Relaxed structures: ScTiCo2

In ScTiCo2, a fraction x of the Ti atoms was replaced by Zr. Every composition used one cell of 12 atoms with 3 of these sites, and the atoms and the lattice relaxed.

ScTiCo2 (Cmmm), spin-polarized, relaxed in r2SCAN (doubtful):
{"group": "Cmmm", "cell": {"a": 4.304, "b": 4.306, "c": 6.211}, "sites": [["Co", "4l", 0, 0.5, 0.2731], ["Sc", "2a", 0, 0, 0], ["Ti", "2d", 0, 0, 0.5]]}

ScTiCo2 (Cmmm), spin-polarized, relaxed in PBEsol:
{"group": "Cmmm", "cell": {"a": 4.216, "b": 4.217, "c": 6.152}, "sites": [["Co", "4l", 0, 0.5, 0.2749], ["Sc", "2a", 0, 0, 0], ["Ti", "2d", 0, 0, 0.5]]}

Sc3ZrTi2Co6 (Cmmm), spin-polarized, relaxed in PBEsol (doubtful: two programs disagree under PBEsol):
{"group": "Cmmm", "cell": {"a": 4.291, "b": 12.905, "c": 6.156}, "sites": [["Co", "4l", 0, 0.5, 0.2636], ["Co", "8n", 0, 0.1716, 0.2708], ["Sc", "2a", 0, 0, 0], ["Sc", "4i", 0, 0.3334, 0], ["Ti", "4j", 0, 0.3302, 0.5], ["Zr", "2d", 0, 0, 0.5]]}

ScZrCo2 (Cmmm), spin-polarized, relaxed in r2SCAN (doubtful: two programs disagree under PBEsol):
{"group": "Cmmm", "cell": {"a": 4.494, "b": 4.495, "c": 6.373}, "sites": [["Co", "4l", 0, 0.5, 0.2565], ["Sc", "2a", 0, 0, 0], ["Zr", "2d", 0, 0, 0.5]]}

ScZrCo2 (Cmmm), spin-polarized, relaxed in PBEsol (doubtful: two programs disagree under PBEsol):
{"group": "Cmmm", "cell": {"a": 4.416, "b": 4.418, "c": 6.231}, "sites": [["Co", "4l", 0, 0.5, 0.2568], ["Sc", "2a", 0, 0, 0], ["Zr", "2d", 0, 0, 0.5]]}

ScZrCo2 (Cmmm), spin-polarized, relaxed in HSE06:
{"group": "Cmmm", "cell": {"a": 4.552, "b": 4.555, "c": 6.461}, "sites": [["Co", "4l", 0, 0.5, 0.2553], ["Sc", "2a", 0, 0, 0], ["Zr", "2d", 0, 0, 0.5]]}
